Relaxed structures: YAgAl

The crystal structure of YAgAl was changed from Imm2 to Pnma, P-6m2, C2/m or P-62m. The composition was held, and the atoms and the lattice relaxed within each structure's symmetry.

YAgAl (Imm2), relaxed in PBEsol (our DFT code):
{"group": "Imm2", "cell": {"a": 4.546, "b": 7.087, "c": 7.778}, "sites": [["Ag", "4d", 0, 0.2133, 0.6294], ["Al", "4d", 0, 0.3014, 0.2982], ["Y", "2a", 0, 0, 0.9974], ["Y", "2b", 0, 0.5, 0.9284]]}

YAgAl (Imm2), relaxed in N12 (VASP):
{"group": "Imm2", "cell": {"a": 4.551, "b": 7.126, "c": 7.797}, "sites": [["Ag", "4d", 0, 0.2106, 0.6289], ["Al", "4d", 0, 0.3045, 0.2983], ["Y", "2a", 0, 0, 0.0036], ["Y", "2b", 0, 0.5, 0.9229]]}

YAgAl (Imm2), relaxed in HSE12s (our DFT code):
{"group": "Imm2", "cell": {"a": 4.62, "b": 7.133, "c": 7.937}, "sites": [["Ag", "4d", 0, 0.2196, 0.6294], ["Al", "4d", 0, 0.301, 0.2974], ["Y", "2a", 0, 0, 0.9929], ["Y", "2b", 0, 0.5, 0.9345]]}

YAgAl (Imm2), relaxed in HSE06 (our DFT code):
{"group": "Imm2", "cell": {"a": 4.61, "b": 7.126, "c": 7.926}, "sites": [["Ag", "4d", 0, 0.2201, 0.6293], ["Al", "4d", 0, 0.3006, 0.2974], ["Y", "2a", 0, 0, 0.9924], ["Y", "2b", 0, 0.5, 0.9351]]}

YAgAl (Pnma), relaxed in PBEsol (our DFT code):
{"group": "Pnma", "cell": {"a": 7.153, "b": 4.525, "c": 7.72}, "sites": [["Ag", "4c", 0.2047, 0.75, 0.5869], ["Al", "4c", 0.1901, 0.25, 0.4161], ["Y", "4c", 0.0058, 0.25, 0.7945]]}

YAgAl (Pnma), relaxed in N12 (VASP):
{"group": "Pnma", "cell": {"a": 7.207, "b": 4.529, "c": 7.737}, "sites": [["Ag", "4c", 0.199, 0.75, 0.5857], ["Al", "4c", 0.1926, 0.25, 0.4141], ["Y", "4c", 0.0053, 0.25, 0.7982]]}

YAgAl (Pnma), relaxed in HSE12s (our DFT code):
{"group": "Pnma", "cell": {"a": 7.24, "b": 4.585, "c": 7.862}, "sites": [["Ag", "4c", 0.2052, 0.75, 0.5849], ["Al", "4c", 0.1966, 0.25, 0.4151], ["Y", "4c", 0.0044, 0.25, 0.7887]]}

YAgAl (P-6m2), relaxed in r2SCAN (our DFT code):
{"group": "P-6m2", "cell": {"a": 4.618, "c": 7.013}, "sites": [["Ag", "2h", "1/3", "2/3", 0.246], ["Al", "2i", "2/3", "1/3", 0.2755], ["Y", "1a", 0, 0, 0], ["Y", "1b", 0, 0, 0.5]]}

YAgAl (P-6m2), relaxed in PBEsol (our DFT code):
{"group": "P-6m2", "cell": {"a": 4.581, "c": 6.907}, "sites": [["Ag", "2h", "1/3", "2/3", 0.2447], ["Al", "2i", "2/3", "1/3", 0.2715], ["Y", "1a", 0, 0, 0], ["Y", "1b", 0, 0, 0.5]]}

YAgAl (P-6m2), relaxed in N12 (VASP):
{"group": "P-6m2", "cell": {"a": 4.592, "c": 6.943}, "sites": [["Ag", "2h", "1/3", "2/3", 0.247], ["Al", "2i", "2/3", "1/3", 0.2564], ["Y", "1a", 0, 0, 0], ["Y", "1b", 0, 0, 0.5]]}

YAgAl (P-6m2), relaxed in HSE12s (our DFT code):
{"group": "P-6m2", "cell": {"a": 4.647, "c": 7.013}, "sites": [["Ag", "2h", "1/3", "2/3", 0.2469], ["Al", "2i", "2/3", "1/3", 0.277], ["Y", "1a", 0, 0, 0], ["Y", "1b", 0, 0, 0.5]]}

YAgAl (C2/m), relaxed in N12 (VASP):
{"group": "C2/m", "cell": {"a": 10.408, "b": 4.52, "c": 7.203, "beta": 131.57}, "sites": [["Ag", "4i", 0.1713, 0.5, 0.7264], ["Al", "4i", 0.1606, 0.5, 0.1091], ["Y", "4i", 0.0454, 0, 0.3011]]}

YAgAl (C2/m), relaxed in HSE12s (our DFT code):
{"group": "C2/m", "cell": {"a": 10.542, "b": 4.575, "c": 7.243, "beta": 131.38}, "sites": [["Ag", "4i", 0.173, 0.5, 0.7244], ["Al", "4i", 0.1611, 0.5, 0.1134], ["Y", "4i", 0.0378, 0, 0.293]]}

YAgAl (P-62m), relaxed in PBEsol (our DFT code):
{"group": "P-62m", "cell": {"a": 7.165, "c": 4.182}, "sites": [["Ag", "1a", 0, 0, 0], ["Ag", "2d", "1/3", "2/3", 0.5], ["Al", "3g", 0, 0.2383, 0.5], ["Y", "3f", 0, 0.5837, 0]]}

YAgAl (P-62m), relaxed in N12 (VASP):
{"group": "P-62m", "cell": {"a": 7.174, "c": 4.209}, "sites": [["Ag", "1a", 0, 0, 0], ["Ag", "2d", "1/3", "2/3", 0.5], ["Al", "3g", 0, 0.2387, 0.5], ["Y", "3f", 0, 0.5839, 0]]}

YAgAl (P-62m), relaxed in HSE12s (our DFT code):
{"group": "P-62m", "cell": {"a": 7.254, "c": 4.254}, "sites": [["Ag", "1a", 0, 0, 0], ["Ag", "2d", "1/3", "2/3", 0.5], ["Al", "3g", 0, 0.2352, 0.5], ["Y", "3f", 0, 0.5846, 0]]}

YAgAl (P-62m), relaxed in HSE06 (our DFT code):
{"group": "P-62m", "cell": {"a": 7.258, "c": 4.228}, "sites": [["Ag", "1a", 0, 0, 0], ["Ag", "2d", "1/3", "2/3", 0.5], ["Al", "3g", 0, 0.2356, 0.5], ["Y", "3f", 0, 0.5845, 0]]}
